Relaxed structures: RhCo4

In RhCo4, every Co atom was replaced by Fe, Ni or Ru. Each began in the structure of RhCo4, and the atoms and the lattice relaxed within its symmetry.

RhRu4 (R-3m), relaxed in PBEsol (Quantum ESPRESSO):
{"group": "R-3m", "cell": {"a": 2.665, "c": 32.669}, "sites": [["Rh", "3a", 0, 0, 0], ["Ru", "6c", 0, 0, 0.2004], ["Ru", "6c", 0, 0, 0.401]]}

RhRu4 (R-3m), held on the lattice of RhCo4, relaxed in PBEsol (Quantum ESPRESSO):
{"group": "R-3m", "cell": {"a": 2.535, "c": 30.386}, "sites": [["Rh", "3a", 0, 0, 0], ["Ru", "6c", 0, 0, 0.2002], ["Ru", "6c", 0, 0, 0.4004]]}
